Monoclinic Ti3Mn12Sn from first principles

The starting structure is that of Ti3Ni12Al (P-6m2), with Ni replaced by Mn, and Al replaced by Sn.

VASP relaxed the atoms and the lattice in PBE, with PBE PAW potentials (Ti_pv, Mn_pv, Sn_d), a 520 eV cutoff, Gaussian smearing of 0.1 eV and 6×6×3 k-points along the computed cell's own vectors. The spins are collinear and spin–orbit coupling is left out, so no moment has an orbital part. An atom's moment is the part within a sphere round it, so the atoms' moments needn't add up to the cell's. In a test, such moments on V to Ni lay typically 0.2 to 0.4 μB from measured ordered moments. In a test, a search of spin orders like the one below ended with antiparallel spins for three in four known antiferromagnets, and with parallel ones for seven in eight ferromagnets.

Computing times, on virtual CPUs of a shared Intel Xeon server
Method | k-points | Work | Runs | Total CPU time
PBE (VASP) | 6×6×3 | 1 cell of 16 atoms, relaxed | 22 | 49 h
A total includes any relaxation, mostly from another method's geometry, and further runs for band edges, spin states, other properties or references, whose cells and meshes can differ.

A machine-learned potential finds that the relaxed structure, once disturbed, distorts and gains about 102 meV per atom or more. The relaxed crystal lies within 0.1 Å of the higher symmetry Amm2. In a test of crystals so near a higher symmetry, about one in twenty had stopped over 1 meV per atom short of its minimum. The PBE formation energy is against the pure elements, each relaxed by the same method, and has no fitted corrections. In a test on known compounds, such values lay typically 0.05 eV per atom from measured enthalpies, and over 0.18 in one case of ten.

Property | Method and value
Net spin moment of the 16-atom cell | PBE gives 3.82 μB
Formation energy | PBE gives 0.035 eV/atom
Volume | PBE gives 12.51 Å³ per atom

In PBE the state given has antiparallel spins that don't cancel, and no gap or one of under 0.1 eV. Its spins started with sizes of 4 μB on Mn. The crystal was first relaxed from a start with parallel spins, and two other patterns of signs were then tried at that geometry. The lower lay 6 meV per atom of Mn below the first state, so it was relaxed in its turn and is the one given. The first had parallel spins, with a net moment of 23.57 μB for this cell. So small a difference leaves the true order open. The relaxation kept the symmetry of the atoms and their starting spins. Any distortions of under 0.02 Å were then averaged out. The crystal started in the space group P-6m2 and ended in Cm. That change may belong to this one state at 0 K, and need not be seen in a sample.

As the formation energy is positive, the crystal is unstable against its elements in this method.

The crystal is monoclinic (Cm). Its 16-atom cell in POSCAR format:
Ti3Mn12Sn
1.0
5.8543 0 0
-2.9272 4.1557 0.0138
0 0.0258 8.2288
Ti Mn Sn
3 12 1
Direct
0.2533 0.5066 0.0014
0.9991 0.9982 0.7513
0.9956 0.9912 0.2476
0.2615 0.0002 0.499
0.2524 0.5048 0.4981
0.7387 0.0002 0.499
0.7477 0.0009 0.9989
0.7399 0.4797 0.0006
0.2533 0.0009 0.9989
0.0124 0.5043 0.7572
0.4919 0.5043 0.7572
0.5019 0.0038 0.7554
0.0052 0.4945 0.245
0.4893 0.4945 0.245
0.505 0.01 0.2426
0.7528 0.5056 0.5027

Spin moments in μB, in the same order of atoms:
PBE: −0.18 −0.33 −0.22 1.17 1.72 1.17 0.42 −2.11 0.42 0.76 0.76 1.61 0.53 0.53 −2.37 −0.05